Relaxed structures: AlN

In AlN, every Al atom was replaced by Sc or Ga. Each began in the structure of AlN, and the atoms and the lattice relaxed within its symmetry.

GaN (P63mc), held on the lattice of AlN, relaxed in PBE (Quantum ESPRESSO):
{"group": "P6_3mc", "cell": {"a": 3.13, "c": 5.018}, "sites": [["Ga", "2b", "1/3", "2/3", 0.0001], ["N", "2b", "1/3", "2/3", 0.3799]]}
